Relaxed structures: Hf2ZrTa3N6

In Hf2ZrTa3N6, one N atom in 24 (site 6 of 6) was replaced by O, P or S. All runs used one cell of 48 atoms, in which the atoms and the lattice relaxed.

Hf2ZrTa3N6 (P3m1), relaxed in PBEsol:
{"group": "P3m1", "cell": {"a": 3.029, "c": 16.513}, "sites": [["Hf", "1c", "2/3", "1/3", 0.0835], ["Hf", "1c", "2/3", "1/3", 0.7489], ["N", "1a", 0, 0, 0.1699], ["N", "1a", 0, 0, 0.3324], ["N", "1a", 0, 0, 0.4948], ["N", "1a", 0, 0, 0.6685], ["N", "1a", 0, 0, 0.837], ["N", "1a", 0, 0, 0.9974], ["Ta", "1b", "1/3", "2/3", 0.2493], ["Ta", "1b", "1/3", "2/3", 0.9173], ["Ta", "1c", "2/3", "1/3", 0.4164], ["Zr", "1b", "1/3", "2/3", 0.5846]]}

Hf2ZrTa3N6 (P3m1), relaxed in r2SCAN+rVV10:
{"group": "P3m1", "cell": {"a": 3.034, "c": 16.631}, "sites": [["Hf", "1c", "2/3", "1/3", 0.0832], ["Hf", "1c", "2/3", "1/3", 0.749], ["N", "1a", 0, 0, 0.1698], ["N", "1a", 0, 0, 0.3323], ["N", "1a", 0, 0, 0.495], ["N", "1a", 0, 0, 0.6691], ["N", "1a", 0, 0, 0.8367], ["N", "1a", 0, 0, 0.9972], ["Ta", "1b", "1/3", "2/3", 0.2492], ["Ta", "1b", "1/3", "2/3", 0.9171], ["Ta", "1c", "2/3", "1/3", 0.4165], ["Zr", "1b", "1/3", "2/3", 0.585]]}

O substituting for N (site 6 of 6) in Hf2ZrTa3N6 (P3m1), 1 in 24, relaxed in r2SCAN:
{"group": "P3m1", "cell": {"a": 6.074, "c": 16.732}, "sites": [["Hf", "1b", "1/3", "2/3", 0.251], ["Hf", "1b", "1/3", "2/3", 0.9169], ["Hf", "3d", 0.3334, 0.1667, 0.2512], ["Hf", "3d", 0.3383, 0.1692, 0.9188], ["N", "1a", 0, 0, 0.0033], ["N", "1a", 0, 0, 0.1636], ["N", "1a", 0, 0, 0.3308], ["N", "1a", 0, 0, 0.5048], ["N", "1a", 0, 0, 0.6681], ["N", "3d", 0, 0.5, 0.0039], ["N", "3d", 0.0001, 0.5001, 0.1637], ["N", "3d", 0.0002, 0.5001, 0.3309], ["N", "3d", 0.0006, 0.5003, 0.8295], ["N", "3d", 0.0008, 0.5004, 0.667], ["N", "3d", 0.5001, 0.0003, 0.5047], ["O", "1a", 0, 0, 0.83], ["Ta", "1b", "1/3", "2/3", 0.5823], ["Ta", "1c", "2/3", "1/3", 0.0841], ["Ta", "1c", "2/3", "1/3", 0.7508], ["Ta", "3d", 0.1664, 0.3329, 0.0836], ["Ta", "3d", 0.1695, 0.3391, 0.7488], ["Ta", "3d", 0.3328, 0.1664, 0.5829], ["Zr", "1c", "2/3", "1/3", 0.4148], ["Zr", "3d", 0.1667, 0.3333, 0.4148]]}

O substituting for N (site 6 of 6) in Hf2ZrTa3N6 (P3m1), 1 in 24, relaxed in PBEsol:
{"group": "P3m1", "cell": {"a": 6.052, "c": 16.564}, "sites": [["Hf", "1b", "1/3", "2/3", 0.251], ["Hf", "1b", "1/3", "2/3", 0.9166], ["Hf", "3d", 0.3333, 0.1667, 0.2511], ["Hf", "3d", 0.3378, 0.1689, 0.9184], ["N", "1a", 0, 0, 0.0027], ["N", "1a", 0, 0, 0.1631], ["N", "1a", 0, 0, 0.3315], ["N", "1a", 0, 0, 0.5051], ["N", "1a", 0, 0, 0.6682], ["N", "3d", 0.0001, 0.5, 0.3315], ["N", "3d", 0.0002, 0.5001, 0.1633], ["N", "3d", 0.0003, 0.5002, 0.8296], ["N", "3d", 0.0008, 0.5004, 0.667], ["N", "3d", 0.5001, 0.0002, 0.0034], ["N", "3d", 0.5001, 0.0003, 0.5049], ["O", "1a", 0, 0, 0.83], ["Ta", "1b", "1/3", "2/3", 0.5827], ["Ta", "1c", "2/3", "1/3", 0.0837], ["Ta", "1c", "2/3", "1/3", 0.7507], ["Ta", "3d", 0.1665, 0.333, 0.0831], ["Ta", "3d", 0.1694, 0.3387, 0.7489], ["Ta", "3d", 0.333, 0.1665, 0.5832], ["Zr", "1c", "2/3", "1/3", 0.4154], ["Zr", "3d", 0.1666, 0.3333, 0.4153]]}

O substituting for N (site 6 of 6) in Hf2ZrTa3N6 (P3m1), 1 in 24, relaxed in r2SCAN+rVV10:
{"group": "P3m1", "cell": {"a": 6.061, "c": 16.693}, "sites": [["Hf", "1b", "1/3", "2/3", 0.2509], ["Hf", "1b", "1/3", "2/3", 0.9169], ["Hf", "3d", 0.3334, 0.1667, 0.2511], ["Hf", "3d", 0.3381, 0.169, 0.9188], ["N", "1a", 0, 0, 0.0032], ["N", "1a", 0, 0, 0.1635], ["N", "1a", 0, 0, 0.3308], ["N", "1a", 0, 0, 0.5048], ["N", "1a", 0, 0, 0.6681], ["N", "3d", 0.0001, 0.5001, 0.1637], ["N", "3d", 0.0002, 0.5001, 0.3309], ["N", "3d", 0.0005, 0.5003, 0.8296], ["N", "3d", 0.0008, 0.5004, 0.6671], ["N", "3d", 0.5, 0, 0.0037], ["N", "3d", 0.5001, 0.0003, 0.5047], ["O", "1a", 0, 0, 0.8301], ["Ta", "1b", "1/3", "2/3", 0.5824], ["Ta", "1c", "2/3", "1/3", 0.0841], ["Ta", "1c", "2/3", "1/3", 0.7508], ["Ta", "3d", 0.1664, 0.3329, 0.0835], ["Ta", "3d", 0.1695, 0.3389, 0.7489], ["Ta", "3d", 0.3329, 0.1664, 0.583], ["Zr", "1c", "2/3", "1/3", 0.4149], ["Zr", "3d", 0.1667, 0.3333, 0.4148]]}

P substituting for N (site 6 of 6) in Hf2ZrTa3N6 (P3m1), 1 in 24, relaxed in r2SCAN:
{"group": "P3m1", "cell": {"a": 6.128, "c": 16.767}, "sites": [["Hf", "1b", "1/3", "2/3", 0.2522], ["Hf", "1b", "1/3", "2/3", 0.9154], ["Hf", "3d", 0.3336, 0.1668, 0.2522], ["Hf", "3d", 0.3485, 0.1742, 0.9227], ["N", "1a", 0, 0, 0.0082], ["N", "1a", 0, 0, 0.166], ["N", "1a", 0, 0, 0.331], ["N", "1a", 0, 0, 0.5027], ["N", "1a", 0, 0, 0.6619], ["N", "3d", 0, 0.5, 0.331], ["N", "3d", 0.0002, 0.5001, 0.5031], ["N", "3d", 0.0011, 0.5006, 0.8289], ["N", "3d", 0.0068, 0.5034, 0.0064], ["N", "3d", 0.5, 0.0001, 0.1654], ["N", "3d", 0.5033, 0.0067, 0.6641], ["P", "1a", 0, 0, 0.831], ["Ta", "1b", "1/3", "2/3", 0.5808], ["Ta", "1c", "2/3", "1/3", 0.0858], ["Ta", "1c", "2/3", "1/3", 0.75], ["Ta", "3d", 0.1666, 0.3332, 0.0859], ["Ta", "3d", 0.1742, 0.3484, 0.7455], ["Ta", "3d", 0.3327, 0.1663, 0.5809], ["Zr", "1c", "2/3", "1/3", 0.4143], ["Zr", "3d", 0.1667, 0.3333, 0.4141]]}

P substituting for N (site 6 of 6) in Hf2ZrTa3N6 (P3m1), 1 in 24, relaxed in PBEsol:
{"group": "P3m1", "cell": {"a": 6.103, "c": 16.616}, "sites": [["Hf", "1b", "1/3", "2/3", 0.2522], ["Hf", "1b", "1/3", "2/3", 0.9151], ["Hf", "3d", 0.3336, 0.1668, 0.2521], ["Hf", "3d", 0.348, 0.174, 0.9226], ["N", "1a", 0, 0, 0.0077], ["N", "1a", 0, 0, 0.1656], ["N", "1a", 0, 0, 0.3316], ["N", "1a", 0, 0, 0.5029], ["N", "1a", 0, 0, 0.6622], ["N", "3d", 0, 0.5, 0.3316], ["N", "3d", 0.0003, 0.5002, 0.5033], ["N", "3d", 0.0007, 0.5004, 0.8289], ["N", "3d", 0.0069, 0.5034, 0.0063], ["N", "3d", 0.5001, 0.0001, 0.1651], ["N", "3d", 0.5037, 0.0074, 0.6638], ["P", "1a", 0, 0, 0.8309], ["Ta", "1b", "1/3", "2/3", 0.5811], ["Ta", "1c", "2/3", "1/3", 0.0855], ["Ta", "1c", "2/3", "1/3", 0.7502], ["Ta", "3d", 0.1666, 0.3331, 0.0857], ["Ta", "3d", 0.1744, 0.3488, 0.7451], ["Ta", "3d", 0.3327, 0.1663, 0.581], ["Zr", "1c", "2/3", "1/3", 0.4147], ["Zr", "3d", 0.1666, 0.3333, 0.4146]]}

P substituting for N (site 6 of 6) in Hf2ZrTa3N6 (P3m1), 1 in 24, relaxed in r2SCAN+rVV10:
{"group": "P3m1", "cell": {"a": 6.115, "c": 16.729}, "sites": [["Hf", "1b", "1/3", "2/3", 0.2522], ["Hf", "1b", "1/3", "2/3", 0.9154], ["Hf", "3d", 0.3336, 0.1668, 0.2521], ["Hf", "3d", 0.3484, 0.1742, 0.9227], ["N", "1a", 0, 0, 0.0081], ["N", "1a", 0, 0, 0.1659], ["N", "1a", 0, 0, 0.331], ["N", "1a", 0, 0, 0.5027], ["N", "1a", 0, 0, 0.662], ["N", "3d", 0, 0.5, 0.331], ["N", "3d", 0.0002, 0.5001, 0.5031], ["N", "3d", 0.001, 0.5005, 0.829], ["N", "3d", 0.0069, 0.5034, 0.0064], ["N", "3d", 0.5, 0.0001, 0.1654], ["N", "3d", 0.5034, 0.0068, 0.6641], ["P", "1a", 0, 0, 0.8311], ["Ta", "1b", "1/3", "2/3", 0.5809], ["Ta", "1c", "2/3", "1/3", 0.0857], ["Ta", "1c", "2/3", "1/3", 0.7501], ["Ta", "3d", 0.1666, 0.3332, 0.0859], ["Ta", "3d", 0.1741, 0.3482, 0.7454], ["Ta", "3d", 0.3327, 0.1664, 0.5809], ["Zr", "1c", "2/3", "1/3", 0.4143], ["Zr", "3d", 0.1667, 0.3333, 0.4142]]}

S substituting for N (site 6 of 6) in Hf2ZrTa3N6 (P3m1), 1 in 24, relaxed in r2SCAN:
{"group": "P3m1", "cell": {"a": 6.114, "c": 16.82}, "sites": [["Hf", "1b", "1/3", "2/3", 0.2521], ["Hf", "1b", "1/3", "2/3", 0.916], ["Hf", "3d", 0.3334, 0.1667, 0.2522], ["Hf", "3d", 0.3492, 0.1746, 0.9236], ["N", "1a", 0, 0, 0.0079], ["N", "1a", 0, 0, 0.1659], ["N", "1a", 0, 0, 0.331], ["N", "1a", 0, 0, 0.5027], ["N", "1a", 0, 0, 0.6624], ["N", "3d", 0.0001, 0.5, 0.331], ["N", "3d", 0.0015, 0.5008, 0.8286], ["N", "3d", 0.0057, 0.5029, 0.0068], ["N", "3d", 0.5, 0.0001, 0.5029], ["N", "3d", 0.5001, 0.0002, 0.1657], ["N", "3d", 0.5025, 0.0049, 0.6641], ["S", "1a", 0, 0, 0.8309], ["Ta", "1b", "1/3", "2/3", 0.5802], ["Ta", "1c", "2/3", "1/3", 0.0864], ["Ta", "1c", "2/3", "1/3", 0.7499], ["Ta", "3d", 0.1666, 0.3332, 0.0863], ["Ta", "3d", 0.1745, 0.3489, 0.7444], ["Ta", "3d", 0.3326, 0.1663, 0.5805], ["Zr", "1c", "2/3", "1/3", 0.414], ["Zr", "3d", 0.1667, 0.3335, 0.414]]}

S substituting for N (site 6 of 6) in Hf2ZrTa3N6 (P3m1), 1 in 24, relaxed in PBEsol:
{"group": "P3m1", "cell": {"a": 6.09, "c": 16.659}, "sites": [["Hf", "1b", "1/3", "2/3", 0.2519], ["Hf", "1b", "1/3", "2/3", 0.9158], ["Hf", "3d", 0.3334, 0.1667, 0.2521], ["Hf", "3d", 0.3485, 0.1742, 0.9232], ["N", "1a", 0, 0, 0.0071], ["N", "1a", 0, 0, 0.1654], ["N", "1a", 0, 0, 0.3316], ["N", "1a", 0, 0, 0.503], ["N", "1a", 0, 0, 0.6628], ["N", "3d", 0, 0.5, 0.5032], ["N", "3d", 0.0001, 0.5, 0.3316], ["N", "3d", 0.0011, 0.5005, 0.8288], ["N", "3d", 0.0059, 0.5029, 0.0065], ["N", "3d", 0.5001, 0.0003, 0.1651], ["N", "3d", 0.5029, 0.0057, 0.664], ["S", "1a", 0, 0, 0.8309], ["Ta", "1b", "1/3", "2/3", 0.5807], ["Ta", "1c", "2/3", "1/3", 0.0859], ["Ta", "1c", "2/3", "1/3", 0.7501], ["Ta", "3d", 0.1665, 0.3331, 0.0859], ["Ta", "3d", 0.1744, 0.3489, 0.7444], ["Ta", "3d", 0.3327, 0.1663, 0.5808], ["Zr", "1c", "2/3", "1/3", 0.4145], ["Zr", "3d", 0.1667, 0.3334, 0.4146]]}

S substituting for N (site 6 of 6) in Hf2ZrTa3N6 (P3m1), 1 in 24, relaxed in r2SCAN+rVV10:
{"group": "P3m1", "cell": {"a": 6.1, "c": 16.781}, "sites": [["Hf", "1b", "1/3", "2/3", 0.252], ["Hf", "1b", "1/3", "2/3", 0.9161], ["Hf", "3d", 0.3334, 0.1667, 0.2521], ["Hf", "3d", 0.3491, 0.1745, 0.9235], ["N", "1a", 0, 0, 0.0077], ["N", "1a", 0, 0, 0.1659], ["N", "1a", 0, 0, 0.331], ["N", "1a", 0, 0, 0.5027], ["N", "1a", 0, 0, 0.6626], ["N", "3d", 0.0001, 0.5, 0.331], ["N", "3d", 0.0014, 0.5007, 0.8287], ["N", "3d", 0.0058, 0.5029, 0.0068], ["N", "3d", 0.5, 0.0001, 0.5029], ["N", "3d", 0.5001, 0.0002, 0.1656], ["N", "3d", 0.5025, 0.005, 0.6641], ["S", "1a", 0, 0, 0.831], ["Ta", "1b", "1/3", "2/3", 0.5803], ["Ta", "1c", "2/3", "1/3", 0.0864], ["Ta", "1c", "2/3", "1/3", 0.75], ["Ta", "3d", 0.1666, 0.3332, 0.0862], ["Ta", "3d", 0.1744, 0.3487, 0.7445], ["Ta", "3d", 0.3327, 0.1663, 0.5806], ["Zr", "1c", "2/3", "1/3", 0.4141], ["Zr", "3d", 0.1667, 0.3335, 0.4141]]}
